Computed properties of MgZn5S2Te4 (P3m1)

This crystal was derived from CdHg5S2Te4 (P3m1; itself made from HgTe by substitution) by replacing Cd by Mg, then replacing Hg by Zn.

r2SCAN: meta-GGA DFT (our DFT code), gave the structure
HSE06: hybrid DFT (our DFT code), relaxed for itself
PBEsol: plane-wave DFT (our DFT code), relaxed for itself

Computing times, on virtual CPUs of a shared Intel Xeon server
Method | k-points | One run
r2SCAN (our DFT code) | 7×7×1 | 2 min on 1 CPU
PBEsol (our DFT code) | 7×7×1 | 1.8 min on 1 CPU
r2SCANh (VASP) | 4×4×1 | not given
HSE06 (our DFT code) | 4×4×1 | 4.4 min on 1 CPU
HSE06 (VASP) | 4×4×1 | not given
One run is the wall time to compute the 12-atom cell from scratch, at fixed geometry with those k-points, plus any analysis of its bands, orbitals and charges, which differs between methods. Semilocal runs correct the energies, forces and stresses of HSE06 (our DFT code) and HSE06 (VASP) for a coarse k-mesh, and a single run's time leaves them out.

Spin-orbit coupling is left out of the properties listed below, though the crystal holds Te. The formation energy's elemental references include the S8 molecule. The HSE06 k-mesh is coarse, which can put its gap about 0.1 eV off.

data_MgZn5S2Te4
_symmetry_space_group_name_H-M 'P3m1'
_symmetry_Int_Tables_number 156
_cell_length_a 4.193
_cell_length_b 4.193
_cell_length_c 20.664
_cell_angle_alpha 90
_cell_angle_beta 90
_cell_angle_gamma 120
loop_
_atom_site_label
_atom_site_fract_x
_atom_site_fract_y
_atom_site_fract_z
S1 0 0 0.6405
S2 0.3333 0.6667 0.7832
Mg1 0.6667 0.3333 0.3452
Te1 0 0 0.1141
Te2 0.3333 0.6667 0.2875
Te3 0.6667 0.3333 0.4801
Te4 0.6667 0.3333 0.9406
Zn1 0 0 0.987
Zn2 0.3333 0.6667 0.1605
Zn3 0 0 0.528
Zn4 0.3333 0.6667 0.6703
Zn5 0.6667 0.3333 0.813

Band gap (eV): r2SCAN gives 0.96, HSE06 gives 1.42, PBEsol gives 0.45
Formation energy (eV/atom): r2SCAN gives −0.704, HSE06 gives −0.728, PBEsol gives −0.532
Volume per atom (Å³): r2SCAN gives 26.21, HSE06 gives 26.56, PBEsol gives 25.66
Bulk modulus (GPa): PBEsol gives 52

In r2SCAN the gap is direct; the valence edge is mainly Te p. VdW-DF2 in the program VASP disagrees on the volume per atom, giving 29.17 Å³.

At 0 K, r2SCAN finds no imaginary vibration at the zone centre.